Relaxed structures: MnCoPdNi

Biaxial strain was applied to MnCoPdNi in the (001) plane. Positive strain is tensile. Indices refer to the conventional cell of the ordered crystal (Pmmm). On the tetragonal axes of the simpler crystal in which Mn and Co aren't told apart, (001) is of the type {001}. The atoms and the rest of the lattice relaxed, so that the only stress is the imposed one.

MnCoPdNi (Pmmm), -1% biaxial strain in the (001) plane, spin-polarized, relaxed in PBEsol (VASP):
{"group": "Pmmm", "cell": {"a": 3.565, "b": 3.58, "c": 3.71}, "sites": [["Co", "1f", 0.5, 0.5, 0], ["Mn", "1a", 0, 0, 0], ["Ni", "1g", 0, 0.5, 0.5], ["Pd", "1d", 0.5, 0, 0.5]]}

MnCoPdNi (Pmmm), -0.5% biaxial strain in the (001) plane, spin-polarized, relaxed in PBEsol (VASP):
{"group": "Pmmm", "cell": {"a": 3.583, "b": 3.598, "c": 3.693}, "sites": [["Co", "1f", 0.5, 0.5, 0], ["Mn", "1a", 0, 0, 0], ["Ni", "1g", 0, 0.5, 0.5], ["Pd", "1d", 0.5, 0, 0.5]]}

MnCoPdNi (Pmmm), +0.5% biaxial strain in the (001) plane, spin-polarized, relaxed in PBEsol (VASP):
{"group": "Pmmm", "cell": {"a": 3.619, "b": 3.634, "c": 3.658}, "sites": [["Co", "1f", 0.5, 0.5, 0], ["Mn", "1a", 0, 0, 0], ["Ni", "1g", 0, 0.5, 0.5], ["Pd", "1d", 0.5, 0, 0.5]]}

MnCoPdNi (Pmmm), +1% biaxial strain in the (001) plane, spin-polarized, relaxed in PBEsol (VASP):
{"group": "Pmmm", "cell": {"a": 3.637, "b": 3.64, "c": 3.652}, "sites": [["Co", "1d", 0.5, 0, 0.5], ["Mn", "1a", 0, 0, 0], ["Ni", "1g", 0, 0.5, 0.5], ["Pd", "1f", 0.5, 0.5, 0]]}

MnCoPdNi (Pmmm), +1% biaxial strain in the (001) plane, other dimensions held, spin-polarized, relaxed in PBEsol (VASP):
{"group": "Pmmm", "cell": {"a": 3.637, "b": 3.652, "c": 3.675}, "sites": [["Co", "1f", 0.5, 0.5, 0], ["Mn", "1a", 0, 0, 0], ["Ni", "1g", 0, 0.5, 0.5], ["Pd", "1d", 0.5, 0, 0.5]]}
